Relaxed structures: AuI

In AuI, every Au atom was replaced by Cu, Ag, In or Hg. Each began in the structure of AuI, and the atoms and the lattice relaxed within its symmetry.

AuI (C2/m), relaxed in PBEsol+D3(BJ)-ATM (our DFT code):
{"group": "C2/m", "cell": {"a": 7.561, "b": 5.564, "c": 6.119, "beta": 100.33}, "sites": [["Au", "2a", 0, 0, 0], ["Au", "2b", 0, 0.5, 0], ["I", "4i", 0.2068, 0, 0.7035]]}

AuI (C2/m), relaxed in optB88-vdW (CP2K):
{"group": "C2/m", "cell": {"a": 7.744, "b": 5.728, "c": 6.617, "beta": 98.88}, "sites": [["Au", "2a", 0, 0, 0], ["Au", "2b", 0, 0.5, 0], ["I", "4i", 0.2117, 0, 0.7119]]}

CuI (C2/m), unstable to distortion according to a learned potential, relaxed in rVV10 (VASP):
{"group": "C2/m", "cell": {"a": 7.155, "b": 5.216, "c": 6.671, "beta": 98.29}, "sites": [["Cu", "2a", 0, 0, 0], ["Cu", "2b", 0, 0.5, 0], ["I", "4i", 0.2138, 0.5, 0.7321]]}

CuI (C2/m), unstable to distortion according to a learned potential, relaxed in PBEsol+D3(BJ)-ATM (our DFT code):
{"group": "C2/m", "cell": {"a": 6.864, "b": 4.898, "c": 6.472, "beta": 98.75}, "sites": [["Cu", "2a", 0, 0, 0], ["Cu", "2b", 0, 0.5, 0], ["I", "4i", 0.2106, 0.5, 0.7267]]}

CuI (C2/m), unstable to distortion according to a learned potential, relaxed in r2SCAN+D3(BJ) (our DFT code):
{"group": "C2/m", "cell": {"a": 7.017, "b": 5.045, "c": 6.797, "beta": 98.18}, "sites": [["Cu", "2a", 0, 0, 0], ["Cu", "2b", 0, 0.5, 0], ["I", "4i", 0.2142, 0.5, 0.7403]]}

CuI (C2/m), unstable to distortion according to a learned potential, relaxed in HSE06+D3(BJ) (our DFT code):
{"group": "C2/m", "cell": {"a": 6.781, "b": 5.19, "c": 6.545, "beta": 95.46}, "sites": [["Cu", "2a", 0, 0, 0], ["Cu", "2b", 0, 0.5, 0], ["I", "4i", 0.2247, 0.5, 0.7264]]}

CuI (C2/m), unstable to distortion according to a learned potential, relaxed in optB88-vdW (CP2K):
{"group": "C2/m", "cell": {"a": 7.251, "b": 5.149, "c": 6.813, "beta": 98.16}, "sites": [["Cu", "2a", 0, 0, 0], ["Cu", "2b", 0, 0.5, 0], ["I", "4i", 0.2144, 0.5, 0.7346]]}

AgI (Cmme), unstable to distortion according to a learned potential, relaxed in rVV10 (VASP) (doubtful):
{"group": "Cmme", "cell": {"a": 5.991, "b": 6.656, "c": 6.996}, "sites": [["Ag", "4c", 0, 0, 0], ["I", "4g", 0, 0.25, 0.3047]]}

AgI (Cmme), unstable to distortion according to a learned potential, relaxed in PBEsol+D3(BJ)-ATM (our DFT code) (doubtful: it relaxed to a cell whose proportions differ from the given one's by over 8%):
{"group": "Cmme", "cell": {"a": 5.767, "b": 6.016, "c": 6.915}, "sites": [["Ag", "4c", 0, 0, 0], ["I", "4g", 0, 0.25, 0.6878]]}

AgI (Cmme), unstable to distortion according to a learned potential, relaxed in r2SCAN+D3(BJ) (our DFT code):
{"group": "Cmme", "cell": {"a": 5.773, "b": 6.888, "c": 7.017}, "sites": [["Ag", "4c", 0, 0, 0], ["I", "4g", 0, 0.25, 0.7103]]}

AgI (Cmme), unstable to distortion according to a learned potential, relaxed in optB88-vdW (CP2K) (doubtful: it relaxed to a cell whose proportions differ from the given one's by over 8%):
{"group": "Cmme", "cell": {"a": 5.888, "b": 7.091, "c": 7.029}, "sites": [["Ag", "4c", 0, 0, 0], ["I", "4g", 0, 0.25, 0.7048]]}

HgI (I4/mmm), relaxed in rVV10 (VASP) (doubtful):
{"group": "I4/mmm", "cell": {"a": 4.558, "c": 15.714}, "sites": [["Hg", "2a", 0, 0, 0], ["Hg", "2b", 0, 0, 0.5], ["I", "4e", 0, 0, 0.3291]]}

HgI (I4/mmm), relaxed in PBEsol+D3(BJ)-ATM (our DFT code):
{"group": "I4/mmm", "cell": {"a": 4.259, "c": 15.362}, "sites": [["Hg", "2a", 0, 0, 0], ["Hg", "2b", 0, 0, 0.5], ["I", "4e", 0, 0, 0.329]]}

HgI (I4/mmm), relaxed in r2SCAN+D3(BJ) (our DFT code):
{"group": "I4/mmm", "cell": {"a": 4.506, "c": 15.869}, "sites": [["Hg", "2a", 0, 0, 0], ["Hg", "2b", 0, 0, 0.5], ["I", "4e", 0, 0, 0.3349]]}

HgI (I4/mmm), relaxed in HSE06+D3(BJ) (our DFT code):
{"group": "I4/mmm", "cell": {"a": 4.484, "c": 15.469}, "sites": [["Hg", "2a", 0, 0, 0], ["Hg", "2b", 0, 0, 0.5], ["I", "4e", 0, 0, 0.3316]]}

HgI (I4/mmm), relaxed in optB88-vdW (CP2K):
{"group": "I4/mmm", "cell": {"a": 4.599, "c": 15.978}, "sites": [["Hg", "2a", 0, 0, 0], ["Hg", "2b", 0, 0, 0.5], ["I", "4e", 0, 0, 0.3314]]}
